Relaxed structures: In2NAs

In In2NAs, every As atom was replaced by P or Sb. Each began in the structure of In2NAs, and the atoms and the lattice relaxed within its symmetry.

In2NAs (P-4m2), relaxed in r2SCAN (VASP):
{"group": "P-4m2", "cell": {"a": 3.928, "c": 5.537}, "sites": [["As", "1a", 0, 0, 0], ["In", "2g", 0, 0.5, 0.2999], ["N", "1c", 0.5, 0.5, 0.5]]}

In2NAs (P-4m2), relaxed in TPSS (VASP):
{"group": "P-4m2", "cell": {"a": 3.949, "c": 5.59}, "sites": [["As", "1a", 0, 0, 0], ["In", "2g", 0, 0.5, 0.3011], ["N", "1c", 0.5, 0.5, 0.5]]}

In2NP (P-4m2), relaxed in TPSS (VASP):
{"group": "P-4m2", "cell": {"a": 3.891, "c": 5.456}, "sites": [["In", "2g", 0, 0.5, 0.2918], ["N", "1c", 0.5, 0.5, 0.5], ["P", "1a", 0, 0, 0]]}

In2NSb (P-4m2), unstable to distortion according to a learned potential, relaxed in r2SCAN (VASP):
{"group": "P-4m2", "cell": {"a": 3.972, "c": 6.087}, "sites": [["In", "2g", 0, 0.5, 0.3235], ["N", "1c", 0.5, 0.5, 0.5], ["Sb", "1a", 0, 0, 0]]}

In2NSb (P-4m2), unstable to distortion according to a learned potential, relaxed in PBEsol (VASP):
{"group": "P-4m2", "cell": {"a": 3.885, "c": 6.269}, "sites": [["In", "2g", 0, 0.5, 0.3261], ["N", "1c", 0.5, 0.5, 0.5], ["Sb", "1a", 0, 0, 0]]}

In2NSb (P-4m2), unstable to distortion according to a learned potential, relaxed in TPSS (VASP):
{"group": "P-4m2", "cell": {"a": 3.935, "c": 6.294}, "sites": [["In", "2g", 0, 0.5, 0.3258], ["N", "1c", 0.5, 0.5, 0.5], ["Sb", "1a", 0, 0, 0]]}

In2NP (P-4m2), held on the lattice of In2NAs, relaxed in r2SCAN (VASP):
{"group": "P-4m2", "cell": {"a": 3.926, "c": 5.541}, "sites": [["In", "2g", 0, 0.5, 0.29], ["N", "1c", 0.5, 0.5, 0.5], ["P", "1a", 0, 0, 0]]}

In2NP (P-4m2), held on the lattice of In2NAs, relaxed in TPSS (VASP):
{"group": "P-4m2", "cell": {"a": 3.947, "c": 5.594}, "sites": [["In", "2g", 0, 0.5, 0.2907], ["N", "1c", 0.5, 0.5, 0.5], ["P", "1a", 0, 0, 0]]}
